Relaxed structures: TaNbWMo

In TaNbWMo, every Nb atom was replaced by Ti, Zr or Hf. Each began in the structure of TaNbWMo, and the atoms and the lattice relaxed within its symmetry.

TaNbWMo (P4mm), relaxed in LDA (GPAW):
{"group": "P4mm", "cell": {"a": 3.174, "c": 6.354}, "sites": [["Mo", "1b", 0.5, 0.5, 0.2494], ["Nb", "1a", 0, 0, 0.4977], ["Ta", "1a", 0, 0, 0.9999], ["W", "1b", 0.5, 0.5, 0.7483]]}

TaNbWMo (P4mm), relaxed in SCAN+rVV10 (VASP):
{"group": "P4mm", "cell": {"a": 3.199, "c": 6.406}, "sites": [["Mo", "1b", 0.5, 0.5, 0.2487], ["Nb", "1a", 0, 0, 0.4983], ["Ta", "1a", 0, 0, 0.999], ["W", "1b", 0.5, 0.5, 0.7494]]}

TaTiWMo (P4mm), relaxed in PBEsol (our DFT code):
{"group": "P4mm", "cell": {"a": 3.176, "c": 6.327}, "sites": [["Mo", "1b", 0.5, 0.5, 0.2508], ["Ta", "1a", 0, 0, 0.0003], ["Ti", "1a", 0, 0, 0.4974], ["W", "1b", 0.5, 0.5, 0.7468]]}

TaTiWMo (P4mm), relaxed in LDA (GPAW):
{"group": "P4mm", "cell": {"a": 3.148, "c": 6.274}, "sites": [["Mo", "1b", 0.5, 0.5, 0.251], ["Ta", "1a", 0, 0, 0.0002], ["Ti", "1a", 0, 0, 0.4975], ["W", "1b", 0.5, 0.5, 0.7466]]}

TaTiWMo (P4mm), relaxed in SCAN+rVV10 (VASP):
{"group": "P4mm", "cell": {"a": 3.174, "c": 6.346}, "sites": [["Mo", "1b", 0.5, 0.5, 0.2486], ["Ta", "1a", 0, 0, 0.999], ["Ti", "1a", 0, 0, 0.4985], ["W", "1b", 0.5, 0.5, 0.7492]]}

TaTiWMo (P4mm), relaxed in r2SCAN+SOC (our DFT code):
{"group": "P4mm", "cell": {"a": 3.195, "c": 6.38}, "sites": [["Mo", "1b", 0.5, 0.5, 0.2497], ["Ta", "1a", 0, 0, 0.0004], ["Ti", "1a", 0, 0, 0.4972], ["W", "1b", 0.5, 0.5, 0.748]]}

TaTiWMo (P4mm), relaxed in HSE06 (our DFT code):
{"group": "P4mm", "cell": {"a": 3.183, "c": 6.392}, "sites": [["Mo", "1b", 0.5, 0.5, 0.2489], ["Ta", "1a", 0, 0, 0.0014], ["Ti", "1a", 0, 0, 0.4967], ["W", "1b", 0.5, 0.5, 0.7483]]}

TaZrWMo (P4mm), relaxed in PBEsol (our DFT code):
{"group": "P4mm", "cell": {"a": 3.234, "c": 6.588}, "sites": [["Mo", "1b", 0.5, 0.5, 0.237], ["Ta", "1a", 0, 0, 0.9999], ["W", "1b", 0.5, 0.5, 0.7613], ["Zr", "1a", 0, 0, 0.4971]]}

TaZrWMo (P4mm), relaxed in LDA (GPAW):
{"group": "P4mm", "cell": {"a": 3.207, "c": 6.528}, "sites": [["Mo", "1b", 0.5, 0.5, 0.2378], ["Ta", "1a", 0, 0, 0.9997], ["W", "1b", 0.5, 0.5, 0.7606], ["Zr", "1a", 0, 0, 0.4972]]}

TaZrWMo (P4mm), relaxed in SCAN+rVV10 (VASP):
{"group": "P4mm", "cell": {"a": 3.233, "c": 6.625}, "sites": [["Mo", "1b", 0.5, 0.5, 0.2342], ["Ta", "1a", 0, 0, 0.9989], ["W", "1b", 0.5, 0.5, 0.764], ["Zr", "1a", 0, 0, 0.4982]]}

TaZrWMo (P4mm), relaxed in r2SCAN+SOC (our DFT code):
{"group": "P4mm", "cell": {"a": 3.257, "c": 6.659}, "sites": [["Mo", "1b", 0.5, 0.5, 0.2349], ["Ta", "1a", 0, 0, 0.9999], ["W", "1b", 0.5, 0.5, 0.7635], ["Zr", "1a", 0, 0, 0.497]]}

TaZrWMo (P4mm), relaxed in HSE06 (our DFT code):
{"group": "P4mm", "cell": {"a": 3.25, "c": 6.645}, "sites": [["Mo", "1b", 0.5, 0.5, 0.2346], ["Ta", "1a", 0, 0, 0.0008], ["W", "1b", 0.5, 0.5, 0.7634], ["Zr", "1a", 0, 0, 0.4965]]}

TaHfWMo (P4mm), relaxed in PBEsol (our DFT code):
{"group": "P4mm", "cell": {"a": 3.23, "c": 6.557}, "sites": [["Hf", "1a", 0, 0, 0.4972], ["Mo", "1b", 0.5, 0.5, 0.2374], ["Ta", "1a", 0, 0, 0.0001], ["W", "1b", 0.5, 0.5, 0.7607]]}

TaHfWMo (P4mm), relaxed in LDA (GPAW):
{"group": "P4mm", "cell": {"a": 3.202, "c": 6.503}, "sites": [["Hf", "1a", 0, 0, 0.4972], ["Mo", "1b", 0.5, 0.5, 0.238], ["Ta", "1a", 0, 0, 0.9999], ["W", "1b", 0.5, 0.5, 0.7601]]}

TaHfWMo (P4mm), relaxed in SCAN+rVV10 (VASP):
{"group": "P4mm", "cell": {"a": 3.219, "c": 6.562}, "sites": [["Hf", "1a", 0, 0, 0.4981], ["Mo", "1b", 0.5, 0.5, 0.2381], ["Ta", "1a", 0, 0, 0.9988], ["W", "1b", 0.5, 0.5, 0.7603]]}

TaHfWMo (P4mm), relaxed in r2SCAN+SOC (our DFT code):
{"group": "P4mm", "cell": {"a": 3.25, "c": 6.616}, "sites": [["Hf", "1a", 0, 0, 0.4971], ["Mo", "1b", 0.5, 0.5, 0.2357], ["Ta", "1a", 0, 0, 0.0001], ["W", "1b", 0.5, 0.5, 0.7624]]}

TaHfWMo (P4mm), relaxed in HSE06 (our DFT code):
{"group": "P4mm", "cell": {"a": 3.243, "c": 6.643}, "sites": [["Hf", "1a", 0, 0, 0.4966], ["Mo", "1b", 0.5, 0.5, 0.2336], ["Ta", "1a", 0, 0, 0.001], ["W", "1b", 0.5, 0.5, 0.7641]]}

TaHfWMo (P4mm), held on the lattice of TaNbWMo, relaxed in r2SCAN (our DFT code):
{"group": "P4mm", "cell": {"a": 3.219, "c": 6.45}, "sites": [["Hf", "1a", 0, 0, 0.497], ["Mo", "1b", 0.5, 0.5, 0.2386], ["Ta", "1a", 0, 0, 0.0001], ["W", "1b", 0.5, 0.5, 0.7596]]}

TaHfWMo (P4mm), held on the lattice of TaNbWMo, relaxed in PBEsol (our DFT code):
{"group": "P4mm", "cell": {"a": 3.198, "c": 6.406}, "sites": [["Hf", "1a", 0, 0, 0.4969], ["Mo", "1b", 0.5, 0.5, 0.2398], ["Ta", "1a", 0, 0, 0.0003], ["W", "1b", 0.5, 0.5, 0.7584]]}

TaHfWMo (P4mm), held on the lattice of TaNbWMo, relaxed in LDA (GPAW):
{"group": "P4mm", "cell": {"a": 3.174, "c": 6.354}, "sites": [["Hf", "1a", 0, 0, 0.4969], ["Mo", "1b", 0.5, 0.5, 0.2402], ["Ta", "1a", 0, 0, 0.0001], ["W", "1b", 0.5, 0.5, 0.7581]]}

TaHfWMo (P4mm), held on the lattice of TaNbWMo, relaxed in SCAN+rVV10 (VASP):
{"group": "P4mm", "cell": {"a": 3.2, "c": 6.404}, "sites": [["Hf", "1a", 0, 0, 0.4977], ["Mo", "1b", 0.5, 0.5, 0.2391], ["Ta", "1a", 0, 0, 0.9993], ["W", "1b", 0.5, 0.5, 0.7592]]}

TaHfWMo (P4mm), held on the lattice of TaNbWMo, relaxed in r2SCAN+SOC (our DFT code):
{"group": "P4mm", "cell": {"a": 3.218, "c": 6.451}, "sites": [["Hf", "1a", 0, 0, 0.4967], ["Mo", "1b", 0.5, 0.5, 0.2386], ["Ta", "1a", 0, 0, 0.0002], ["W", "1b", 0.5, 0.5, 0.7598]]}

TaHfWMo (P4mm), held on the lattice of TaNbWMo, relaxed in HSE06 (our DFT code):
{"group": "P4mm", "cell": {"a": 3.209, "c": 6.437}, "sites": [["Hf", "1a", 0, 0, 0.4963], ["Mo", "1b", 0.5, 0.5, 0.2372], ["Ta", "1a", 0, 0, 0.001], ["W", "1b", 0.5, 0.5, 0.7609]]}
